Relaxed structures: GaAl5N6

In GaAl5N6, one Ga atom in 4 was replaced by Mg, Zn or Ge. All runs used one cell of 48 atoms, in which the atoms and the lattice relaxed.

Mg substituting for Ga in GaAl5N6 (P3m1), 1 in 4, relaxed in PBEsol (VASP):
{"group": "P3m1", "cell": {"a": 6.249, "c": 15.138}, "sites": [["Al", "1a", 0, 0, 0.1646], ["Al", "1a", 0, 0, 0.8339], ["Al", "1b", "1/3", "2/3", 0.3285], ["Al", "1b", "1/3", "2/3", 0.6702], ["Al", "1b", "1/3", "2/3", 0.9998], ["Al", "3d", 0.0004, 0.5002, 0.1638], ["Al", "3d", 0.3316, 0.1658, 0.6713], ["Al", "3d", 0.3327, 0.1663, 0.9995], ["Al", "3d", 0.3355, 0.1677, 0.3286], ["Al", "3d", 0.5001, 0.0003, 0.8357], ["Ga", "3d", 0.5006, 0.0012, 0.5016], ["Mg", "1a", 0, 0, 0.5036], ["N", "1a", 0, 0, 0.2908], ["N", "1a", 0, 0, 0.6375], ["N", "1a", 0, 0, 0.9603], ["N", "1b", "1/3", "2/3", 0.1251], ["N", "1b", "1/3", "2/3", 0.4558], ["N", "1b", "1/3", "2/3", 0.796], ["N", "3d", 0.0003, 0.5001, 0.9613], ["N", "3d", 0.0011, 0.5006, 0.2894], ["N", "3d", 0.333, 0.1665, 0.1254], ["N", "3d", 0.3354, 0.1677, 0.797], ["N", "3d", 0.3462, 0.1731, 0.4533], ["N", "3d", 0.5001, 0.0002, 0.6311]]}

Zn substituting for Ga in GaAl5N6 (P3m1), 1 in 4, relaxed in PBEsol (VASP):
{"group": "P3m1", "cell": {"a": 6.241, "c": 15.124}, "sites": [["Al", "1a", 0, 0, 0.1645], ["Al", "1a", 0, 0, 0.8341], ["Al", "1b", "1/3", "2/3", 0.329], ["Al", "1b", "1/3", "2/3", 0.6701], ["Al", "1b", "1/3", "2/3", 0.9998], ["Al", "3d", 0.0002, 0.5001, 0.1642], ["Al", "3d", 0.3322, 0.1661, 0.6704], ["Al", "3d", 0.333, 0.1665, 0.9996], ["Al", "3d", 0.3338, 0.1669, 0.329], ["Al", "3d", 0.5001, 0.0003, 0.8353], ["Ga", "3d", 0.0003, 0.5001, 0.5017], ["N", "1a", 0, 0, 0.2904], ["N", "1a", 0, 0, 0.6357], ["N", "1a", 0, 0, 0.9603], ["N", "1b", "1/3", "2/3", 0.1254], ["N", "1b", "1/3", "2/3", 0.4558], ["N", "1b", "1/3", "2/3", 0.7958], ["N", "3d", 0.0002, 0.5001, 0.961], ["N", "3d", 0.0006, 0.5003, 0.29], ["N", "3d", 0.3332, 0.1666, 0.1254], ["N", "3d", 0.3348, 0.1674, 0.7963], ["N", "3d", 0.3402, 0.1701, 0.4545], ["N", "3d", 0.5, 0.0001, 0.6309], ["Zn", "1a", 0, 0, 0.504]]}

Ge substituting for Ga in GaAl5N6 (P3m1), 1 in 4, relaxed in PBEsol (VASP):
{"group": "P3m1", "cell": {"a": 6.257, "c": 15.133}, "sites": [["Al", "1a", 0, 0, 0.165], ["Al", "1a", 0, 0, 0.8348], ["Al", "1b", "1/3", "2/3", 0.329], ["Al", "1b", "1/3", "2/3", 0.6703], ["Al", "1b", "1/3", "2/3", 0.9997], ["Al", "3d", 0.0008, 0.5004, 0.164], ["Al", "3d", 0.333, 0.1665, 0.9999], ["Al", "3d", 0.3354, 0.1677, 0.6711], ["Al", "3d", 0.3362, 0.1681, 0.3284], ["Al", "3d", 0.5001, 0.0002, 0.8357], ["Ga", "3d", 0.0014, 0.5007, 0.501], ["Ge", "1a", 0, 0, 0.5003], ["N", "1a", 0, 0, 0.2914], ["N", "1a", 0, 0, 0.6329], ["N", "1a", 0, 0, 0.9607], ["N", "1b", "1/3", "2/3", 0.125], ["N", "1b", "1/3", "2/3", 0.4555], ["N", "1b", "1/3", "2/3", 0.7962], ["N", "3d", 0.0014, 0.5007, 0.2898], ["N", "3d", 0.333, 0.1665, 0.1257], ["N", "3d", 0.3331, 0.1666, 0.4555], ["N", "3d", 0.3342, 0.1671, 0.7964], ["N", "3d", 0.5, 0, 0.9612], ["N", "3d", 0.5001, 0.0001, 0.6311]]}
